Crystal record: AgInTe2 (I-42m)

AgInTe2 was built from AuInTe2 (I-42m) by replacing Au by Ag.

r2SCAN: meta-GGA DFT (our DFT code), gave the structure
HSE06: hybrid DFT (our DFT code), at the r2SCAN geometry
PBEsol: plane-wave DFT (our DFT code), relaxed for itself

Computing times, on virtual CPUs of a shared AMD EPYC server
Method | k-points | One run
r2SCAN (our DFT code) | 5×5×5 | 87 s on 1 CPU
PBEsol (our DFT code) | 5×5×5 | 51 s on 1 CPU
MS2 (GPAW) | 5×5×5 | not given
HSE06 (our DFT code) | 3×3×3 | 44 s on 2 CPUs
DD-r2SCANH (our DFT code) | 3×3×3 | 66 s on 2 CPUs
One run is the wall time to compute the 8-atom cell from scratch, at fixed geometry with those k-points, plus any analysis of its bands, orbitals and charges, which differs between methods. One run of DD-r2SCANH (our DFT code) leaves out the run for its permittivity.

Spin-orbit coupling is left out of the properties listed below, though the crystal holds Te.

Property | Method and value
Band gap (eV) | r2SCAN gives 1.36, HSE06 gives 1.74, PBEsol gives 1.00
Formation energy (eV/atom) | r2SCAN gives −0.302, PBEsol gives −0.139
Volume per atom (Å³) | r2SCAN gives 35.08, PBEsol gives 32.92
Mean static permittivity | r2SCAN gives 11.3

In r2SCAN the gap is nearly direct; the valence edge is mainly Te p; the conduction edge is mainly In s and Te p.

A sample of this composition has been made, with a cell that fits I-42d (Guehne et al., 2022).

At 0 K, r2SCAN finds no imaginary vibration at the zone centre, though the machine-learned potential PET-MAD-S 1.6+D3(BJ) finds a vibration that is very soft or unstable.

The crystal is tetragonal (I-42m). Its primitive cell in JSON:
{"lattice_angstrom": [[-6.3615, 0.0, 0.0], [0.0, 6.3615, 0.0], [3.1808, -3.1808, -6.9355]], "species": ["In", "In", "Te", "Te", "Te", "Te", "Ag", "Ag"], "fractional": [[0.25, 0.75, 0.5], [0.75, 0.25, 0.5], [0.415, 0.415, 0.2509], [0.585, 0.1642, 0.7491], [0.8358, 0.8358, 0.2509], [0.1642, 0.585, 0.7491], [0.8987, 0.8987, 0.7974], [0.1013, 0.1013, 0.2026]]}